Relaxed structures: AlB4P5

One point defect at a time was put into AlB4P5: B vacancy (site 2 of 4); B vacancy (site 3 of 4); P vacancy (site 4 of 5). The perfect cell has 30 atoms. Its lattice was held, and the atoms relaxed.

A neutral B vacancy (site 2 of 4) in AlB4P5 (Cm), 30-atom cell, relaxed in PBE (GPAW):
29
Lattice="5.5498 -4.9844 0.0241 5.5498 4.9844 0.0241 -4.0052 0 7.2169" pbc="T T T"
B 5.621 -1.661 0.111
B -0.022 -0.003 0.115
B 5.528 1.664 0.139
P 6.062 -3.324 1.151
P 6.062 0.001 1.151
P 6.055 3.323 1.154
B 2.556 -1.661 1.293
B 2.518 1.643 1.338
B 8.068 0.018 1.362
P 3.085 -3.308 2.298
P 3.085 -0.015 2.298
P 3.068 3.323 2.291
B 4.994 -3.312 2.828
B 4.994 -0.011 2.828
B 4.971 3.323 2.863
P 5.2 -1.661 3.91
P -0.235 -0.002 3.922
P 5.315 1.664 3.946
Al 1.896 3.323 4.316
Al 2.061 -3.136 4.394
Al 2.061 -0.187 4.394
P -2.925 0.026 5.703
P 2.625 1.636 5.727
B -0.961 -0.012 5.807
B 4.589 1.673 5.831
P 3.159 -1.661 5.922
P -0.373 -1.661 6.805
P 5.095 0.067 6.897
P -0.455 1.594 6.873

A neutral B vacancy (site 3 of 4) in AlB4P5 (Cm), 30-atom cell, relaxed in PBE (GPAW):
29
Lattice="5.5498 -4.9844 0.0241 5.5498 4.9844 0.0241 -4.0052 0 7.2169" pbc="T T T"
B 0.021 0 0.14
B 5.561 -1.676 0.155
B 5.561 1.676 0.155
P 6.078 0 1.103
P 6.094 -3.342 1.21
P 6.094 3.342 1.21
B 2.602 -1.647 1.35
B 8.092 0 1.298
B 2.602 1.647 1.35
P 3.098 -3.347 2.274
P 3.281 0 2.327
P 3.098 3.347 2.274
B 4.994 -3.352 2.902
B 4.994 3.352 2.902
P 5.173 -1.673 3.937
P -0.213 0 3.945
P 5.173 1.673 3.937
Al 1.897 -3.357 4.267
Al 2.095 0 4.306
Al 1.897 3.357 4.267
P -2.885 0 5.728
P 2.656 -1.704 5.759
B -0.909 0 5.828
P 2.656 1.704 5.759
B 4.62 -1.709 5.855
B 4.62 1.709 5.855
P 5.16 0 6.836
P -0.388 -1.654 6.861
P -0.388 1.654 6.861

A neutral P vacancy (site 4 of 5) in AlB4P5 (Cm), 30-atom cell, spin-polarized, relaxed in PBE (GPAW):
29
Lattice="5.5498 -4.9844 0.0241 5.5498 4.9844 0.0241 -4.0052 0 7.2169" pbc="T T T"
B 5.565 -1.662 0.178
B 0.244 0 0.176
B 5.565 1.662 0.178
P 6.081 -3.331 1.157
P 6.031 0 1.242
P 6.081 3.331 1.157
B 2.554 -1.671 1.293
B 2.554 1.671 1.293
B 7.909 0 1.684
P 3.117 -3.316 2.263
P 3.057 0 2.263
P 3.117 3.316 2.263
B 5.006 -3.339 2.834
B 5.006 3.339 2.834
B 4.916 0 2.892
P 5.299 -1.678 3.938
P -0.24 0 3.919
P 5.299 1.678 3.938
Al 2.039 -3.287 4.331
Al 2.017 0 4.313
Al 2.039 3.287 4.331
B 4.544 -1.909 5.706
P -2.89 0 5.711
B 4.544 1.909 5.706
P 2.702 -1.601 5.804
B -0.924 0 5.801
P 2.702 1.601 5.804
P -0.387 -1.658 6.826
P -0.387 1.658 6.826
